Relaxed structures: CdMnTe2

In CdMnTe2, every Cd atom was replaced by Zn or Hg. Each began in the structure of CdMnTe2, and the atoms and the lattice relaxed within its symmetry.

ZnMnTe2 (Cm), held on the lattice of CdMnTe2, spin-polarized, relaxed in PBEsol (GPAW):
{"group": "Cm", "cell": {"a": 7.666, "b": 4.505, "c": 7.711, "beta": 109.22}, "sites": [["Mn", "2a", 0.0003, 0.5, 0.4998], ["Te", "2a", 0.1247, 0, 0.372], ["Te", "2a", 0.125, 0.5, 0.8784], ["Zn", "2a", 0, 0, 0.9998]]}
